Relaxed structures: Ga2AlAs3

Films of Ga2AlAs3 with (100) faces were cut to different thicknesses. Each has the bulk's composition, and bare surfaces. Indices refer to the conventional cell of the ordered crystal (Imm2). On the cubic axes of the simpler crystal in which Al and Ga aren't told apart, (100) is of the type {110}. The in-plane lattice was held at the bulk's, and all atoms relaxed.

The (100) surface of Ga2AlAs3 (Imm2), 4.0 Å film, relaxed in PBEsol (GPAW):
12
Lattice="12.0684 0 0 0 5.6843 0 0 0 15.0139" pbc="T T F"
As 0 1.645 6.24
As 4.029 1.646 6.256
As 8.04 1.646 6.256
Ga 2.009 2.62 7.241
Ga 10.059 2.62 7.241
Al 6.034 2.613 7.265
Al 0 5.455 7.749
Ga 4.025 5.462 7.773
Ga 8.043 5.462 7.773
As 2.006 4.488 8.758
As 6.034 4.487 8.774
As 10.063 4.488 8.758

The (100) surface of Ga2AlAs3 (Imm2), 6.0 Å film, relaxed in PBEsol (GPAW):
18
Lattice="12.0684 0 0 0 5.6843 0 0 0 17.0279" pbc="T T F"
As 0 1.395 6.273
As 4.026 1.388 6.26
As 8.043 1.388 6.26
Ga 2.017 2.625 6.894
Al 6.034 2.621 6.896
Ga 10.052 2.625 6.894
Al 0 0.277 8.514
Ga 4.027 0.28 8.514
Ga 8.041 0.28 8.514
As 2.012 4.488 8.514
As 6.034 4.473 8.514
As 10.057 4.488 8.514
Ga 2.017 2.625 10.134
Al 6.034 2.621 10.132
Ga 10.052 2.625 10.134
As 0 1.395 10.755
As 4.026 1.388 10.768
As 8.043 1.388 10.768

The (100) surface of Ga2AlAs3 (Imm2), 8.1 Å film, relaxed in PBEsol (GPAW):
24
Lattice="12.0684 0 0 0 5.6843 0 0 0 19.0418" pbc="T T F"
As 0 1.407 6.238
As 4.025 1.387 6.245
As 8.043 1.387 6.245
Al 6.034 2.542 7.018
Ga 2.018 2.563 6.998
Ga 10.05 2.563 6.998
Al 0 0.176 8.373
Ga 4.024 0.159 8.396
Ga 8.044 0.159 8.396
As 2.003 4.419 8.574
As 6.034 4.4 8.585
As 10.065 4.419 8.574
As 0 1.558 10.457
As 4.031 1.577 10.468
As 8.038 1.577 10.468
Ga 2.01 3.001 10.646
Ga 10.059 3.001 10.646
Al 6.034 3.018 10.668
Al 0 5.384 12.024
Ga 4.016 5.405 12.044
Ga 8.052 5.405 12.044
As 2.009 4.229 12.796
As 6.034 4.25 12.804
As 10.059 4.229 12.796

The (100) surface of Ga2AlAs3 (Imm2), 10.1 Å film, relaxed in PBEsol (GPAW):
30
Lattice="12.0684 0 0 0 5.6843 0 0 0 21.0558" pbc="T T F"
As 4.023 1.341 6.267
As 8.045 1.341 6.267
As 0 1.356 6.275
Ga 2.019 2.531 6.979
Al 6.034 2.515 6.985
Ga 10.05 2.531 6.979
Ga 4.022 0.149 8.445
Ga 8.046 0.149 8.445
Al 0 0.156 8.435
As 2.006 4.407 8.526
As 6.034 4.395 8.516
As 10.062 4.407 8.526
As 0 1.496 10.528
As 4.031 1.515 10.528
As 8.037 1.515 10.528
Ga 2.009 2.95 10.528
Ga 10.059 2.95 10.528
Al 6.034 2.968 10.528
As 2.006 4.407 12.53
As 6.034 4.395 12.54
As 10.062 4.407 12.53
Ga 4.022 0.149 12.611
Ga 8.046 0.149 12.611
Al 0 0.156 12.62
Ga 2.019 2.531 14.077
Al 6.034 2.515 14.071
Ga 10.05 2.531 14.077
As 4.023 1.341 14.789
As 8.045 1.341 14.789
As 0 1.356 14.781
